Relaxed structures: PtNi4Cu4

Films of PtNi4Cu4 were cut with (100) or (110) faces. Each has the bulk's composition, and bare surfaces. Indices refer to the conventional cell of the ordered crystal (I4/mmm). The in-plane lattice was held at the bulk's, and all atoms relaxed.

The (110) surface of PtNi4Cu4 (I4/mmm), 10.7 Å film, relaxed in PBEsol:
18
Lattice="5.6458 0 0 -1.109 3.3604 0 0 0 22.0103" pbc="T T F"
Cu 3.364 1.11 6.544
Cu 1.173 2.25 6.544
Ni 0 0 6.595
Ni 1.736 0.573 8.32
Pt -0.555 1.68 8.319
Ni 2.801 2.788 8.32
Cu 3.383 1.117 10.126
Cu 1.153 2.244 10.126
Ni 0 0 10.151
Cu 1.708 0.564 11.884
Ni -0.555 1.68 11.859
Cu 2.829 2.797 11.884
Pt 0 0 13.692
Ni 3.355 1.107 13.691
Ni 1.181 2.253 13.691
Ni -0.555 1.68 15.415
Cu 1.727 0.57 15.466
Cu 2.81 2.79 15.466

The (110) surface of PtNi4Cu4 (I4/mmm), 10.7 Å film, relaxed in r2SCAN:
18
Lattice="5.6689 0.0053 0 -1.1104 3.3647 0 0 0 22.0103" pbc="T T F"
Cu 3.376 1.114 6.526
Cu 1.182 2.256 6.526
Ni 0 0 6.578
Ni 1.748 0.577 8.309
Pt -0.555 1.682 8.305
Ni 2.81 2.793 8.309
Ni 0 0 10.15
Cu 3.399 1.122 10.124
Cu 1.16 2.248 10.124
Cu 1.715 0.566 11.887
Ni -0.555 1.682 11.86
Cu 2.843 2.804 11.887
Pt 0 0 13.705
Ni 3.366 1.111 13.701
Ni 1.193 2.259 13.701
Ni -0.555 1.682 15.432
Cu 1.737 0.573 15.484
Cu 2.821 2.797 15.484
